Relaxed structures: BAl4As4Sb

Shear strain was applied to BAl4As4Sb between [100] and [001]. The strain is the decrease of the right angle between them, in hundredths of a radian. Indices refer to the conventional cell of the ordered crystal (I-4m2). Only the atoms relaxed in the strained cells.

BAl4As4Sb (I-4m2), relaxed in HSE06 (our DFT code):
{"group": "I-4m2", "cell": {"a": 3.932, "c": 28.599}, "sites": [["Al", "4e", 0, 0, 0.0901], ["Al", "4e", 0, 0, 0.3087], ["As", "4f", 0, 0.5, 0.1407], ["As", "4f", 0, 0.5, 0.5389], ["B", "2b", 0, 0, 0.5], ["Sb", "2d", 0, 0.5, 0.75]]}

BAl4As4Sb (I-4m2), relaxed in vdW-DF2 (VASP):
{"group": "I-4m2", "cell": {"a": 4.066, "c": 29.227}, "sites": [["Al", "4e", 0, 0, 0.0904], ["Al", "4e", 0, 0, 0.3085], ["As", "4f", 0, 0.5, 0.1409], ["As", "4f", 0, 0.5, 0.5398], ["B", "2b", 0, 0, 0.5], ["Sb", "2d", 0, 0.5, 0.75]]}

BAl4As4Sb (I-4m2), relaxed in r2SCAN+SOC (our DFT code):
{"group": "I-4m2", "cell": {"a": 3.942, "c": 28.533}, "sites": [["Al", "4e", 0, 0, 0.0902], ["Al", "4e", 0, 0, 0.3088], ["As", "4f", 0, 0.5, 0.1406], ["As", "4f", 0, 0.5, 0.5392], ["B", "2b", 0, 0, 0.5], ["Sb", "2d", 0, 0.5, 0.75]]}

BAl4As4Sb (I-4m2), +1.5% shear strain between [100] and [001], relaxed in HSE06 (our DFT code):
{"group": "Cm", "cell": {"a": 28.808, "b": 3.932, "c": 3.933, "beta": 96.99}, "sites": [["Al", "2a", 0.0901, 0, 0.0899], ["Al", "2a", 0.1913, 0.5, 0.6914], ["Al", "2a", 0.3087, 0, 0.3128], ["Al", "2a", 0.4099, 0.5, 0.9145], ["As", "2a", 0.0389, 0.5, 0.0374], ["As", "2a", 0.1407, 0, 0.6371], ["As", "2a", 0.3593, 0, 0.8599], ["As", "2a", 0.4611, 0.5, 0.4624], ["B", "2a", 0.5, 0, 0.4985], ["Sb", "2a", 0.25, 0.5, 0.2461]]}

BAl4As4Sb (I-4m2), +1.5% shear strain between [100] and [001], relaxed in PBEsol (our DFT code):
{"group": "Cm", "cell": {"a": 28.717, "b": 3.93, "c": 3.93, "beta": 97.01}, "sites": [["Al", "2a", 0.0897, 0, 0.0893], ["Al", "2a", 0.1911, 0.5, 0.6909], ["Al", "2a", 0.3089, 0, 0.3134], ["Al", "2a", 0.4103, 0.5, 0.9154], ["As", "2a", 0.0384, 0.5, 0.0368], ["As", "2a", 0.1404, 0, 0.6363], ["As", "2a", 0.3596, 0, 0.8604], ["As", "2a", 0.4616, 0.5, 0.4632], ["B", "2a", 0.5, 0, 0.4987], ["Sb", "2a", 0.25, 0.5, 0.2457]]}

BAl4As4Sb (I-4m2), +1.5% shear strain between [100] and [001], relaxed in r2SCAN (our DFT code):
{"group": "Cm", "cell": {"a": 28.745, "b": 3.943, "c": 3.943, "beta": 97.02}, "sites": [["Al", "2a", 0.0902, 0, 0.086], ["Al", "2a", 0.1912, 0.5, 0.6872], ["Al", "2a", 0.3088, 0, 0.3085], ["Al", "2a", 0.4098, 0.5, 0.9096], ["As", "2a", 0.0392, 0, 0.5383], ["As", "2a", 0.1406, 0.5, 0.1401], ["As", "2a", 0.3594, 0.5, 0.3625], ["As", "2a", 0.4608, 0, 0.962], ["B", "2a", 0, 0.5, 0.5021], ["Sb", "2a", 0.25, 0, 0.7537]]}

BAl4As4Sb (I-4m2), +1.5% shear strain between [100] and [001], relaxed in r2SCAN+SOC (our DFT code):
{"group": "Cm", "cell": {"a": 28.746, "b": 3.942, "c": 3.943, "beta": 97.02}, "sites": [["Al", "2a", 0.0902, 0, 0.0904], ["Al", "2a", 0.1912, 0.5, 0.6914], ["Al", "2a", 0.3088, 0, 0.3128], ["Al", "2a", 0.4098, 0.5, 0.914], ["As", "2a", 0.0392, 0.5, 0.038], ["As", "2a", 0.1406, 0, 0.6375], ["As", "2a", 0.3594, 0, 0.8599], ["As", "2a", 0.4608, 0.5, 0.4617], ["B", "2a", 0.5, 0, 0.4979], ["Sb", "2a", 0.25, 0.5, 0.2463]]}

BAl4As4Sb (I-4m2), +1.5% shear strain between [100] and [001], relaxed in LDA (CP2K):
{"group": "Cm", "cell": {"a": 28.433, "b": 3.903, "c": 3.903, "beta": 97.03}, "sites": [["Al", "2a", 0.0899, 0, 0.0896], ["Al", "2a", 0.1914, 0.5, 0.6914], ["Al", "2a", 0.3086, 0, 0.3126], ["Al", "2a", 0.4101, 0.5, 0.9149], ["As", "2a", 0.0387, 0.5, 0.0373], ["As", "2a", 0.1406, 0, 0.6369], ["As", "2a", 0.3594, 0, 0.8598], ["As", "2a", 0.4613, 0.5, 0.4627], ["B", "2a", 0.5, 0, 0.4987], ["Sb", "2a", 0.25, 0.5, 0.2461]]}

BAl4As4Sb (I-4m2), +3% shear strain between [100] and [001], relaxed in HSE06 (our DFT code):
{"group": "Cm", "cell": {"a": 28.752, "b": 3.932, "c": 3.933, "beta": 96.14}, "sites": [["Al", "2a", 0.0901, 0, 0.0898], ["Al", "2a", 0.1913, 0.5, 0.6916], ["Al", "2a", 0.3087, 0, 0.3167], ["Al", "2a", 0.4099, 0.5, 0.9191], ["As", "2a", 0.0389, 0.5, 0.0359], ["As", "2a", 0.1407, 0, 0.6336], ["As", "2a", 0.3593, 0, 0.8603], ["As", "2a", 0.4611, 0.5, 0.4636], ["B", "2a", 0.5, 0, 0.4971], ["Sb", "2a", 0.25, 0.5, 0.2424]]}

BAl4As4Sb (I-4m2), +3% shear strain between [100] and [001], relaxed in PBEsol (our DFT code):
{"group": "Cm", "cell": {"a": 28.661, "b": 3.93, "c": 3.93, "beta": 96.16}, "sites": [["Al", "2a", 0.0897, 0, 0.0888], ["Al", "2a", 0.1911, 0.5, 0.6904], ["Al", "2a", 0.3089, 0, 0.3181], ["Al", "2a", 0.4103, 0.5, 0.9206], ["As", "2a", 0.0384, 0.5, 0.0351], ["As", "2a", 0.1404, 0, 0.6322], ["As", "2a", 0.3596, 0, 0.8614], ["As", "2a", 0.4616, 0.5, 0.4649], ["B", "2a", 0.5, 0, 0.4973], ["Sb", "2a", 0.2501, 0.5, 0.2411]]}

BAl4As4Sb (I-4m2), +3% shear strain between [100] and [001], relaxed in r2SCAN (our DFT code):
{"group": "Cm", "cell": {"a": 28.689, "b": 3.943, "c": 3.943, "beta": 96.18}, "sites": [["Al", "2a", 0.0902, 0, 0.0818], ["Al", "2a", 0.1912, 0.5, 0.6832], ["Al", "2a", 0.3088, 0, 0.3083], ["Al", "2a", 0.4098, 0.5, 0.9093], ["As", "2a", 0.0392, 0, 0.5374], ["As", "2a", 0.1406, 0.5, 0.1396], ["As", "2a", 0.3593, 0.5, 0.3656], ["As", "2a", 0.4608, 0, 0.9632], ["B", "2a", 0, 0.5, 0.5041], ["Sb", "2a", 0.2499, 0, 0.7574]]}

BAl4As4Sb (I-4m2), +3% shear strain between [100] and [001], relaxed in r2SCAN+SOC (our DFT code):
{"group": "Cm", "cell": {"a": 28.69, "b": 3.942, "c": 3.943, "beta": 96.18}, "sites": [["Al", "2a", 0.0902, 0, 0.0907], ["Al", "2a", 0.1912, 0.5, 0.6916], ["Al", "2a", 0.3087, 0, 0.3169], ["Al", "2a", 0.4098, 0.5, 0.9182], ["As", "2a", 0.0392, 0.5, 0.0368], ["As", "2a", 0.1407, 0, 0.6344], ["As", "2a", 0.3594, 0, 0.8605], ["As", "2a", 0.4608, 0.5, 0.4626], ["B", "2a", 0.5, 0, 0.4958], ["Sb", "2a", 0.2501, 0.5, 0.2425]]}

BAl4As4Sb (I-4m2), +3% shear strain between [100] and [001], relaxed in LDA (CP2K):
{"group": "Cm", "cell": {"a": 28.377, "b": 3.903, "c": 3.904, "beta": 96.18}, "sites": [["Al", "2a", 0.0899, 0, 0.0894], ["Al", "2a", 0.1914, 0.5, 0.6915], ["Al", "2a", 0.3086, 0, 0.3165], ["Al", "2a", 0.4101, 0.5, 0.9197], ["As", "2a", 0.0387, 0.5, 0.0358], ["As", "2a", 0.1406, 0, 0.6332], ["As", "2a", 0.3594, 0, 0.8602], ["As", "2a", 0.4613, 0.5, 0.4641], ["B", "2a", 0.5, 0, 0.4974], ["Sb", "2a", 0.2501, 0.5, 0.2423]]}

BAl4As4Sb (I-4m2), +4.5% shear strain between [100] and [001], relaxed in HSE06 (our DFT code):
{"group": "Cm", "cell": {"a": 28.697, "b": 3.932, "c": 3.933, "beta": 95.29}, "sites": [["Al", "2a", 0.0901, 0, 0.0897], ["Al", "2a", 0.1913, 0.5, 0.692], ["Al", "2a", 0.3086, 0, 0.3205], ["Al", "2a", 0.4098, 0.5, 0.9237], ["As", "2a", 0.0389, 0.5, 0.0344], ["As", "2a", 0.1407, 0, 0.6301], ["As", "2a", 0.3594, 0, 0.8605], ["As", "2a", 0.4611, 0.5, 0.4648], ["B", "2a", 0.4999, 0, 0.4955], ["Sb", "2a", 0.2501, 0.5, 0.2389]]}

BAl4As4Sb (I-4m2), +4.5% shear strain between [100] and [001], relaxed in PBEsol (our DFT code):
{"group": "Cm", "cell": {"a": 28.606, "b": 3.93, "c": 3.931, "beta": 95.31}, "sites": [["Al", "2a", 0.0897, 0, 0.0884], ["Al", "2a", 0.1911, 0.5, 0.6901], ["Al", "2a", 0.3088, 0, 0.3226], ["Al", "2a", 0.4102, 0.5, 0.9257], ["As", "2a", 0.0385, 0.5, 0.0335], ["As", "2a", 0.1405, 0, 0.6283], ["As", "2a", 0.3597, 0, 0.8623], ["As", "2a", 0.4616, 0.5, 0.4665], ["B", "2a", 0.4999, 0, 0.4959], ["Sb", "2a", 0.2501, 0.5, 0.2368]]}

BAl4As4Sb (I-4m2), +4.5% shear strain between [100] and [001], relaxed in r2SCAN (our DFT code):
{"group": "Cm", "cell": {"a": 28.634, "b": 3.943, "c": 3.944, "beta": 95.33}, "sites": [["Al", "2a", 0.0902, 0, 0.0777], ["Al", "2a", 0.1913, 0.5, 0.6795], ["Al", "2a", 0.3088, 0, 0.3078], ["Al", "2a", 0.4098, 0.5, 0.909], ["As", "2a", 0.0392, 0, 0.5365], ["As", "2a", 0.1406, 0.5, 0.1394], ["As", "2a", 0.3593, 0.5, 0.3687], ["As", "2a", 0.4607, 0, 0.9644], ["B", "2a", 0.0001, 0.5, 0.5063], ["Sb", "2a", 0.2499, 0, 0.7607]]}

BAl4As4Sb (I-4m2), +4.5% shear strain between [100] and [001], relaxed in vdW-DF2 (VASP):
{"group": "Cm", "cell": {"a": 29.332, "b": 4.066, "c": 4.067, "beta": 95.38}, "sites": [["Al", "2a", 0.0904, 0, 0.0966], ["Al", "2a", 0.1915, 0.5, 0.6947], ["Al", "2a", 0.3084, 0, 0.3175], ["Al", "2a", 0.4095, 0.5, 0.9166], ["As", "2a", 0.0399, 0.5, 0.0406], ["As", "2a", 0.141, 0, 0.6381], ["As", "2a", 0.3592, 0, 0.8591], ["As", "2a", 0.4601, 0.5, 0.4586], ["B", "2a", 0.4998, 0, 0.4856], ["Sb", "2a", 0.2501, 0.5, 0.2427]]}

BAl4As4Sb (I-4m2), +4.5% shear strain between [100] and [001], relaxed in r2SCAN+SOC (our DFT code):
{"group": "Cm", "cell": {"a": 28.635, "b": 3.942, "c": 3.943, "beta": 95.33}, "sites": [["Al", "2a", 0.0902, 0, 0.091], ["Al", "2a", 0.1912, 0.5, 0.6925], ["Al", "2a", 0.3087, 0, 0.3203], ["Al", "2a", 0.4098, 0.5, 0.9223], ["As", "2a", 0.0392, 0.5, 0.0356], ["As", "2a", 0.1407, 0, 0.6313], ["As", "2a", 0.3594, 0, 0.8604], ["As", "2a", 0.4608, 0.5, 0.4635], ["B", "2a", 0.4999, 0, 0.4936], ["Sb", "2a", 0.2501, 0.5, 0.2395]]}

BAl4As4Sb (I-4m2), +4.5% shear strain between [100] and [001], relaxed in LDA (CP2K):
{"group": "Cm", "cell": {"a": 28.323, "b": 3.903, "c": 3.904, "beta": 95.34}, "sites": [["Al", "2a", 0.0899, 0, 0.0891], ["Al", "2a", 0.1914, 0.5, 0.6915], ["Al", "2a", 0.3085, 0, 0.3204], ["Al", "2a", 0.41, 0.5, 0.9245], ["As", "2a", 0.0388, 0.5, 0.0344], ["As", "2a", 0.1407, 0, 0.6294], ["As", "2a", 0.3595, 0, 0.8607], ["As", "2a", 0.4613, 0.5, 0.4655], ["B", "2a", 0.4999, 0, 0.496], ["Sb", "2a", 0.2501, 0.5, 0.2385]]}
